Relaxed structures: K3TeH

In K3TeH, one Te atom in 8 was replaced by S or Bi. All runs used one cell of 40 atoms, in which the atoms and the lattice relaxed.

K3TeH (Pm-3m), relaxed in r2SCAN:
{"group": "Pm-3m", "cell": {"a": 5.338}, "sites": [["H", "1b", 0.5, 0.5, 0.5], ["K", "3c", 0, 0.5, 0.5], ["Te", "1a", 0, 0, 0]]}

K3TeH (Pm-3m), relaxed in r2SCAN+D4:
{"group": "Pm-3m", "cell": {"a": 5.313}, "sites": [["H", "1b", 0.5, 0.5, 0.5], ["K", "3c", 0, 0.5, 0.5], ["Te", "1a", 0, 0, 0]]}

S substituting for Te in K3TeH (Pm-3m), 1 in 8, relaxed in r2SCAN:
{"group": "Pm-3m", "cell": {"a": 10.606}, "sites": [["H", "8g", 0.2486, 0.2486, 0.2486], ["K", "12i", 0, 0.2444, 0.2444], ["K", "12j", 0.2495, 0.2495, 0.5], ["S", "1a", 0, 0, 0], ["Te", "1b", 0.5, 0.5, 0.5], ["Te", "3c", 0, 0.5, 0.5], ["Te", "3d", 0, 0, 0.5]]}

S substituting for Te in K3TeH (Pm-3m), 1 in 8, relaxed in PBEsol:
{"group": "Pm-3m", "cell": {"a": 10.504}, "sites": [["H", "8g", 0.2487, 0.2487, 0.2487], ["K", "12i", 0, 0.2447, 0.2447], ["K", "12j", 0.2495, 0.2495, 0.5], ["S", "1a", 0, 0, 0], ["Te", "1b", 0.5, 0.5, 0.5], ["Te", "3c", 0, 0.5, 0.5], ["Te", "3d", 0, 0, 0.5]]}

S substituting for Te in K3TeH (Pm-3m), 1 in 8, relaxed in r2SCAN+D4:
{"group": "Pm-3m", "cell": {"a": 10.554}, "sites": [["H", "8g", 0.2486, 0.2486, 0.2486], ["K", "12i", 0, 0.2443, 0.2443], ["K", "12j", 0.2495, 0.2495, 0.5], ["S", "1a", 0, 0, 0], ["Te", "1b", 0.5, 0.5, 0.5], ["Te", "3c", 0, 0.5, 0.5], ["Te", "3d", 0, 0, 0.5]]}

Bi substituting for Te in K3TeH (Pm-3m), 1 in 8, spin-polarized, relaxed in r2SCAN:
{"group": "Pm-3m", "cell": {"a": 10.72}, "sites": [["Bi", "1a", 0, 0, 0], ["H", "8g", 0.2511, 0.2511, 0.2511], ["K", "12i", 0, 0.253, 0.253], ["K", "12j", 0.2505, 0.2505, 0.5], ["Te", "1b", 0.5, 0.5, 0.5], ["Te", "3c", 0, 0.5, 0.5], ["Te", "3d", 0, 0, 0.5]]}

Bi substituting for Te in K3TeH (Pm-3m), 1 in 8, spin-polarized, relaxed in PBEsol:
{"group": "Pm-3m", "cell": {"a": 10.612}, "sites": [["Bi", "1a", 0, 0, 0], ["H", "8g", 0.2512, 0.2512, 0.2512], ["K", "12i", 0, 0.2529, 0.2529], ["K", "12j", 0.2506, 0.2506, 0.5], ["Te", "1b", 0.5, 0.5, 0.5], ["Te", "3c", 0, 0.5, 0.5], ["Te", "3d", 0, 0, 0.5]]}

Bi substituting for Te in K3TeH (Pm-3m), 1 in 8, spin-polarized, relaxed in r2SCAN+D4:
{"group": "Pm-3m", "cell": {"a": 10.667}, "sites": [["Bi", "1a", 0, 0, 0], ["H", "8g", 0.2512, 0.2512, 0.2512], ["K", "12i", 0, 0.253, 0.253], ["K", "12j", 0.2505, 0.2505, 0.5], ["Te", "1b", 0.5, 0.5, 0.5], ["Te", "3c", 0, 0.5, 0.5], ["Te", "3d", 0, 0, 0.5]]}
